Relaxed structures: KFeSe2

One point defect at a time was put into KFeSe2: Fe vacancy; Se vacancy. The perfect cell has 32 atoms. Its lattice was held, and the atoms relaxed.

A neutral Fe vacancy in KFeSe2 (C2/c), 32-atom cell, spin-polarized, relaxed in PBEsol (VASP):
{"group": "C2", "cell": {"a": 15.095, "b": 11.519, "c": 10.424, "beta": 115.19}, "sites": [["Fe", "2a", 0, 0.8154, 0], ["Fe", "4c", 0.1291, 0.8128, 0.8857], ["Fe", "4c", 0.1342, 0.3097, 0.3774], ["Fe", "4c", 0.2446, 0.3173, 0.2337], ["K", "2a", 0, 0.4584, 0], ["K", "2b", 0, 0.9525, 0.5], ["K", "4c", 0.1145, 0.6752, 0.3782], ["K", "4c", 0.1232, 0.1761, 0.8534], ["K", "4c", 0.2498, 0.9483, 0.2638], ["Se", "4c", 0.0081, 0.4098, 0.3812], ["Se", "4c", 0.0091, 0.9291, 0.1876], ["Se", "4c", 0.1045, 0.2081, 0.1746], ["Se", "4c", 0.1207, 0.6957, 0.7009], ["Se", "4c", 0.1375, 0.6996, 0.0727], ["Se", "4c", 0.155, 0.1861, 0.5528], ["Se", "4c", 0.2321, 0.4286, 0.0424], ["Se", "4c", 0.236, 0.9337, 0.5753]]}

A neutral Se vacancy in KFeSe2 (C2/c), 32-atom cell, spin-polarized, relaxed in PBEsol (VASP):
31
Lattice="5.6304 5.7597 -5.0262 -5.6304 5.7597 5.0262 2.972 0 9.9917" pbc="T T T"
Fe 4.946 5.589 -3.915
Fe 3.857 5.519 -1.283
Se 2.438 7.128 -0.549
Se 4.867 4.477 0.456
Se 1.273 10.311 0.637
K -0.446 7.38 1.217
Fe 3.09 5.787 1.251
Se 1.34 4.419 1.975
Se -3.347 7.12 3.024
Se 3.773 7.07 3.029
K 5.541 4.158 3.673
K -1.571 4.261 3.732
Fe 2.018 5.73 3.754
K 2.085 9.852 3.804
Se 0.275 7.076 4.466
Se 2.704 4.432 5.529
Fe 0.963 5.775 6.246
K -2.545 7.409 6.248
K 0.981 1.6 6.287
K 4.527 7.34 6.254
Se 6.219 4.353 6.881
Se -0.774 4.435 6.975
Se 2.827 10.207 7.043
Se 1.647 7.097 8.01
Fe -0.098 5.759 8.742
K 3.454 4.191 8.773
Se 1.764 1.367 9.525
Se -1.862 7.079 9.482
Se 0.614 4.461 10.511
Fe -1.112 5.799 11.267
Fe -2.087 5.802 13.805
